Computed properties of TiRu2 (Cmmm)

This crystal was modelled from TiAl2 (Cmmm) by replacing Al by Ru.

How was it computed?
We optimised the atoms and lattice with plane-wave PBEsol in VASP, keeping the symmetry.

Computing times, on virtual CPUs of a shared Intel Xeon server
Method | k-points | One run
PBEsol (VASP) | 10×10×10 | 2.4 min on 2 CPUs
SCAN (VASP) | 10×10×10 | 3.2 min on 8 CPUs
One run is the wall time to compute the 6-atom cell from scratch, at fixed geometry with those k-points, plus any analysis of its bands, orbitals and charges, which differs between methods.

The density of states is a broadened average over interpolated bands, and can be 20% or more from the value at the Fermi level itself.

Where are the atoms?
data_TiRu2
_symmetry_space_group_name_H-M 'Cmmm'
_symmetry_Int_Tables_number 65
_cell_length_a 3.855
_cell_length_b 11.789
_cell_length_c 3.706
_cell_angle_alpha 90
_cell_angle_beta 90
_cell_angle_gamma 90
loop_
_atom_site_label
_atom_site_fract_x
_atom_site_fract_y
_atom_site_fract_z
Ru1 0 0.5 0
Ru2 0 0 0.5
Ru3 0 0.3332 0.5
Ti1 0 0.1529 0

What is known of its stability?
At 0 K, PBEsol finds a vibration that is very soft or unstable.

What does the calculation predict?
Property | PBEsol
Formation energy (eV/atom) | −0.257
Volume per atom (Å³) | 14.03
Bulk modulus (GPa) | 246
Density of states at E_F (states/eV per atom) | 1.16
Shear modulus (GPa) | 75
Debye temperature from elasticity (K) | 383
Highest phonon at Γ (cm⁻¹) | 249

It has no band gap in PBEsol, and the states at the Fermi level are mainly Ru d. The machine-learned potential SevenNet-0 has no result, as it relaxes the crystal to another structure.